Relaxed structures: SrTiO3

A uniaxial stress strained SrTiO3 along [111]. Positive strain is tensile. Indices refer to the conventional cell of the ordered crystal (Pm-3m). The atoms and the rest of the lattice relaxed, so that the only stress is the imposed one.

SrTiO3 (Pm-3m), -1.6% uniaxial strain along [111], relaxed in PBEsol (VASP):
{"group": "R-3m", "cell": {"a": 5.532, "c": 6.64}, "sites": [["O", "9d", 0, 0.5, 0.5], ["Sr", "3b", 0, 0, 0.5], ["Ti", "3a", 0, 0, 0]]}

SrTiO3 (Pm-3m), -0.8% uniaxial strain along [111], relaxed in PBEsol (VASP):
{"group": "R-3m", "cell": {"a": 5.521, "c": 6.694}, "sites": [["O", "9d", 0, 0.5, 0.5], ["Sr", "3b", 0, 0, 0.5], ["Ti", "3a", 0, 0, 0]]}

SrTiO3 (Pm-3m), +1.6% uniaxial strain along [111], other dimensions held, relaxed in PBEsol (VASP):
{"group": "R-3m", "cell": {"a": 5.51, "c": 6.856}, "sites": [["O", "9d", 0, 0.5, 0.5], ["Sr", "3b", 0, 0, 0.5], ["Ti", "3a", 0, 0, 0]]}
